Relaxed structures: Si2GeSn

Biaxial strain was applied to Si2GeSn in the (010) plane. Positive strain is tensile. Indices refer to the conventional cell of the ordered crystal (Pm). On the hexagonal axes of the simpler crystal in which Si and Ge aren't told apart, (010) is of the type {11-20}. The atoms and the rest of the lattice relaxed, so that the only stress is the imposed one.

Si2GeSn (Pm), relaxed in PBE:
{"group": "Pm", "cell": {"a": 7.132, "b": 4.122, "c": 7.166, "beta": 109.25}, "sites": [["Ge", "1a", 0.6306, 0, 0.8937], ["Ge", "1b", 0.6184, 0.5, 0.3541], ["Si", "1a", 0.0055, 0, 0.0025], ["Si", "1a", 0.1174, 0, 0.3529], ["Si", "1b", 0.1322, 0.5, 0.894], ["Si", "1b", 0.4951, 0.5, 0.9999], ["Sn", "1a", 0.4959, 0, 0.5004], ["Sn", "1b", 0.0048, 0.5, 0.5025]]}

Si2GeSn (Pm), relaxed in r2SCAN:
{"group": "Pm", "cell": {"a": 7.067, "b": 4.087, "c": 7.097, "beta": 109.3}, "sites": [["Ge", "1a", 0.6304, 0, 0.8927], ["Ge", "1b", 0.6189, 0.5, 0.3551], ["Si", "1a", 0.0044, 0, 0.0025], ["Si", "1a", 0.1174, 0, 0.3542], ["Si", "1b", 0.1317, 0.5, 0.8935], ["Si", "1b", 0.4966, 0.5, 0.0003], ["Sn", "1a", 0.4963, 0, 0.4995], ["Sn", "1b", 0.0042, 0.5, 0.5023]]}

Si2GeSn (Pm), +1.5% biaxial strain in the (010) plane, relaxed in PBE:
{"group": "Pm", "cell": {"a": 7.239, "b": 4.093, "c": 7.274, "beta": 109.25}, "sites": [["Ge", "1a", 0.6307, 0, 0.8927], ["Ge", "1b", 0.6193, 0.5, 0.3533], ["Si", "1a", 0.0056, 0, 0.0038], ["Si", "1a", 0.1185, 0, 0.3525], ["Si", "1b", 0.1327, 0.5, 0.8936], ["Si", "1b", 0.4948, 0.5, 0.0009], ["Sn", "1a", 0.4947, 0, 0.5004], ["Sn", "1b", 0.0036, 0.5, 0.5028]]}

Si2GeSn (Pm), +1.5% biaxial strain in the (010) plane, relaxed in r2SCAN:
{"group": "Pm", "cell": {"a": 7.173, "b": 4.054, "c": 7.204, "beta": 109.3}, "sites": [["Ge", "1a", 0.6306, 0, 0.8921], ["Ge", "1b", 0.6199, 0.5, 0.3542], ["Si", "1a", 0.0045, 0, 0.0033], ["Si", "1a", 0.1186, 0, 0.3532], ["Si", "1b", 0.1324, 0.5, 0.8929], ["Si", "1b", 0.4959, 0.5, 0.0015], ["Sn", "1a", 0.4951, 0, 0.5002], ["Sn", "1b", 0.0029, 0.5, 0.5025]]}

Si2GeSn (Pm), +3% biaxial strain in the (010) plane, relaxed in PBE:
{"group": "Pm", "cell": {"a": 7.346, "b": 4.06, "c": 7.381, "beta": 109.25}, "sites": [["Ge", "1a", 0.6308, 0, 0.892], ["Ge", "1b", 0.6208, 0.5, 0.3522], ["Si", "1a", 0.0057, 0, 0.005], ["Si", "1a", 0.1199, 0, 0.3518], ["Si", "1b", 0.133, 0.5, 0.8936], ["Si", "1b", 0.4943, 0.5, 0.0017], ["Sn", "1a", 0.4931, 0, 0.5006], ["Sn", "1b", 0.0024, 0.5, 0.5031]]}

Si2GeSn (Pm), +3% biaxial strain in the (010) plane, relaxed in r2SCAN:
{"group": "Pm", "cell": {"a": 7.279, "b": 4.031, "c": 7.311, "beta": 109.3}, "sites": [["Ge", "1a", 0.6306, 0, 0.8913], ["Ge", "1b", 0.6205, 0.5, 0.3535], ["Si", "1a", 0.0048, 0, 0.0045], ["Si", "1a", 0.1196, 0, 0.3529], ["Si", "1b", 0.1327, 0.5, 0.8927], ["Si", "1b", 0.4958, 0.5, 0.0023], ["Sn", "1a", 0.494, 0, 0.5002], ["Sn", "1b", 0.0019, 0.5, 0.5026]]}

Si2GeSn (Pm), +4.5% biaxial strain in the (010) plane, relaxed in PBE:
{"group": "Pm", "cell": {"a": 7.453, "b": 4.037, "c": 7.489, "beta": 109.25}, "sites": [["Ge", "1a", 0.6313, 0, 0.8923], ["Ge", "1b", 0.6211, 0.5, 0.3507], ["Si", "1a", 0.0064, 0, 0.0057], ["Si", "1a", 0.1206, 0, 0.351], ["Si", "1b", 0.1337, 0.5, 0.8941], ["Si", "1b", 0.4937, 0.5, 0.0016], ["Sn", "1a", 0.4918, 0, 0.5013], ["Sn", "1b", 0.0014, 0.5, 0.5032]]}

Si2GeSn (Pm), +4.5% biaxial strain in the (010) plane, relaxed in r2SCAN:
{"group": "Pm", "cell": {"a": 7.385, "b": 4.006, "c": 7.417, "beta": 109.3}, "sites": [["Ge", "1a", 0.6307, 0, 0.891], ["Ge", "1b", 0.6212, 0.5, 0.3524], ["Si", "1a", 0.0053, 0, 0.0057], ["Si", "1a", 0.1206, 0, 0.3522], ["Si", "1b", 0.133, 0.5, 0.8929], ["Si", "1b", 0.4955, 0.5, 0.0028], ["Sn", "1a", 0.4929, 0, 0.5005], ["Sn", "1b", 0.0008, 0.5, 0.5027]]}

Si2GeSn (Pm), +4.5% biaxial strain in the (010) plane, other dimensions held, relaxed in PBE:
{"group": "Pm", "cell": {"a": 7.453, "b": 4.122, "c": 7.489, "beta": 109.25}, "sites": [["Ge", "1a", 0.6305, 0, 0.8925], ["Ge", "1b", 0.6205, 0.5, 0.3519], ["Si", "1a", 0.0066, 0, 0.0056], ["Si", "1a", 0.1201, 0, 0.3518], ["Si", "1b", 0.1333, 0.5, 0.8942], ["Si", "1b", 0.4941, 0.5, 0.0018], ["Sn", "1a", 0.4928, 0, 0.5003], ["Sn", "1b", 0.0022, 0.5, 0.502]]}

Si2GeSn (Pm), +4.5% biaxial strain in the (010) plane, other dimensions held, relaxed in r2SCAN:
{"group": "Pm", "cell": {"a": 7.385, "b": 4.087, "c": 7.417, "beta": 109.3}, "sites": [["Ge", "1a", 0.63, 0, 0.8912], ["Ge", "1b", 0.6203, 0.5, 0.3536], ["Si", "1a", 0.0057, 0, 0.0055], ["Si", "1a", 0.12, 0, 0.3532], ["Si", "1b", 0.1327, 0.5, 0.8929], ["Si", "1b", 0.4959, 0.5, 0.0028], ["Sn", "1a", 0.4938, 0, 0.4993], ["Sn", "1b", 0.0015, 0.5, 0.5014]]}
